Relaxed structures: Bi2GaInS6

A uniaxial stress strained Bi2GaInS6 along [0001]. Positive strain is tensile. The atoms and the rest of the lattice relaxed, so that the only stress is the imposed one.

Bi2GaInS6 (P-6m2), -3% uniaxial strain along [0001], relaxed in PBEsol (VASP):
{"group": "P-6m2", "cell": {"a": 4.302, "c": 15.087}, "sites": [["Bi", "2i", "2/3", "1/3", 0.2595], ["Ga", "1d", "1/3", "2/3", 0.5], ["In", "1a", 0, 0, 0], ["S", "1e", "2/3", "1/3", 0], ["S", "1f", "2/3", "1/3", 0.5], ["S", "2g", 0, 0, 0.1708], ["S", "2h", "1/3", "2/3", 0.3449]]}

Bi2GaInS6 (P-6m2), -1.5% uniaxial strain along [0001], relaxed in PBEsol (VASP):
{"group": "P-6m2", "cell": {"a": 4.275, "c": 15.32}, "sites": [["Bi", "2i", "2/3", "1/3", 0.2589], ["Ga", "1d", "1/3", "2/3", 0.5], ["In", "1a", 0, 0, 0], ["S", "1e", "2/3", "1/3", 0], ["S", "1f", "2/3", "1/3", 0.5], ["S", "2g", 0, 0, 0.1695], ["S", "2h", "1/3", "2/3", 0.3457]]}

Bi2GaInS6 (P-6m2), +1.5% uniaxial strain along [0001], relaxed in PBEsol (VASP):
{"group": "P-6m2", "cell": {"a": 4.227, "c": 15.787}, "sites": [["Bi", "2i", "2/3", "1/3", 0.258], ["Ga", "1d", "1/3", "2/3", 0.5], ["In", "1a", 0, 0, 0], ["S", "1e", "2/3", "1/3", 0], ["S", "1f", "2/3", "1/3", 0.5], ["S", "2g", 0, 0, 0.1673], ["S", "2h", "1/3", "2/3", 0.347]]}

Bi2GaInS6 (P-6m2), +3% uniaxial strain along [0001], relaxed in PBEsol (VASP):
{"group": "P-6m2", "cell": {"a": 4.205, "c": 16.02}, "sites": [["Bi", "2i", "2/3", "1/3", 0.2576], ["Ga", "1d", "1/3", "2/3", 0.5], ["In", "1a", 0, 0, 0], ["S", "1e", "2/3", "1/3", 0], ["S", "1f", "2/3", "1/3", 0.5], ["S", "2g", 0, 0, 0.1664], ["S", "2h", "1/3", "2/3", 0.3475]]}

Bi2GaInS6 (P-6m2), +3% uniaxial strain along [0001], other dimensions held, relaxed in PBEsol (VASP):
{"group": "P-6m2", "cell": {"a": 4.25, "c": 16.02}, "sites": [["Bi", "2i", "2/3", "1/3", 0.2579], ["Ga", "1d", "1/3", "2/3", 0.5], ["In", "1a", 0, 0, 0], ["S", "1e", "2/3", "1/3", 0], ["S", "1f", "2/3", "1/3", 0.5], ["S", "2g", 0, 0, 0.1673], ["S", "2h", "1/3", "2/3", 0.3471]]}
